Relaxed structures: CaCrO4

In CaCrO4, a fraction x of the Cr atoms was replaced by Mo. Every composition used one cell of 12 atoms with 2 of these sites, and the atoms and the lattice relaxed.

CaCrO4 (I41/amd), relaxed in LDA (ABINIT):
{"group": "I4_1/amd", "origin": 2, "cell": {"a": 7.097, "c": 6.132}, "sites": [["Ca", "4b", 0, 0.25, 0.375], ["Cr", "4a", 0, 0.25, 0.875], ["O", "16h", 0, 0.0679, 0.7127]]}

CaCrO4 (I41/amd), relaxed in rMS-RPBEl (VASP):
{"group": "I4_1/amd", "origin": 2, "cell": {"a": 7.449, "c": 6.36}, "sites": [["Ca", "4b", 0, 0.25, 0.375], ["Cr", "4a", 0, 0.25, 0.875], ["O", "16h", 0, 0.0728, 0.7157]]}

CaCrO4 (I41/amd), relaxed in vdW-DF2 (SIESTA):
{"group": "I4_1/amd", "origin": 2, "cell": {"a": 7.364, "c": 6.434}, "sites": [["Ca", "4b", 0, 0.25, 0.375], ["Cr", "4a", 0, 0.25, 0.875], ["O", "16h", 0, 0.069, 0.715]]}

Ca2CrMoO8 (I-4m2), relaxed in PBEsol (VASP):
{"group": "I-4m2", "cell": {"a": 7.289, "c": 6.395}, "sites": [["Ca", "2a", 0, 0, 0], ["Ca", "2c", 0, 0.5, 0.25], ["Cr", "2d", 0, 0.5, 0.75], ["Mo", "2b", 0, 0, 0.5], ["O", "8i", 0, 0.1886, 0.3265], ["O", "8i", 0, 0.3196, 0.9053]]}

Ca2CrMoO8 (I-4m2), relaxed in LDA (ABINIT):
{"group": "I-4m2", "cell": {"a": 7.17, "c": 6.3}, "sites": [["Ca", "2a", 0, 0, 0], ["Ca", "2c", 0, 0.5, 0.25], ["Cr", "2d", 0, 0.5, 0.75], ["Mo", "2b", 0, 0, 0.5], ["O", "8i", 0, 0.19, 0.3242], ["O", "8i", 0, 0.3183, 0.9066]]}

Ca2CrMoO8 (I-4m2), relaxed in rMS-RPBEl (VASP):
{"group": "I-4m2", "cell": {"a": 7.49, "c": 6.537}, "sites": [["Ca", "2a", 0, 0, 0], ["Ca", "2c", 0, 0.5, 0.25], ["Cr", "2d", 0, 0.5, 0.75], ["Mo", "2b", 0, 0, 0.5], ["O", "8i", 0, 0.185, 0.3303], ["O", "8i", 0, 0.3227, 0.9037]]}

Ca2CrMoO8 (I-4m2), relaxed in vdW-DF2 (SIESTA):
{"group": "I-4m2", "cell": {"a": 7.428, "c": 6.606}, "sites": [["Ca", "2a", 0, 0, 0], ["Ca", "2c", 0, 0.5, 0.25], ["Cr", "2d", 0, 0.5, 0.75], ["Mo", "2b", 0, 0, 0.5], ["O", "8i", 0, 0.1891, 0.3277], ["O", "8i", 0, 0.3194, 0.9047]]}

CaMoO4 (I41/amd), relaxed in rMS-RPBEl (VASP):
{"group": "I4_1/amd", "origin": 2, "cell": {"a": 7.528, "c": 6.712}, "sites": [["Ca", "4b", 0, 0.25, 0.375], ["Mo", "4a", 0, 0.25, 0.875], ["O", "16h", 0, 0.0642, 0.7119]]}
